Relaxed structures: MnTe

In MnTe, every Mn atom was replaced by Zn, Cd or Pb. Each began in the structure of MnTe, and the atoms and the lattice relaxed within its symmetry.

MnTe (Fm-3m), spin-polarized, not the ground state, relaxed in PBE (Quantum ESPRESSO):
{"group": "Fm-3m", "cell": {"a": 5.764}, "sites": [["Mn", "4a", 0, 0, 0], ["Te", "4b", 0, 0, 0.5]]}

CdTe (Fm-3m), held on the lattice of MnTe, relaxed in PBE (Quantum ESPRESSO):
{"group": "Fm-3m", "cell": {"a": 5.764}, "sites": [["Cd", "4a", 0, 0, 0], ["Te", "4b", 0, 0, 0.5]]}
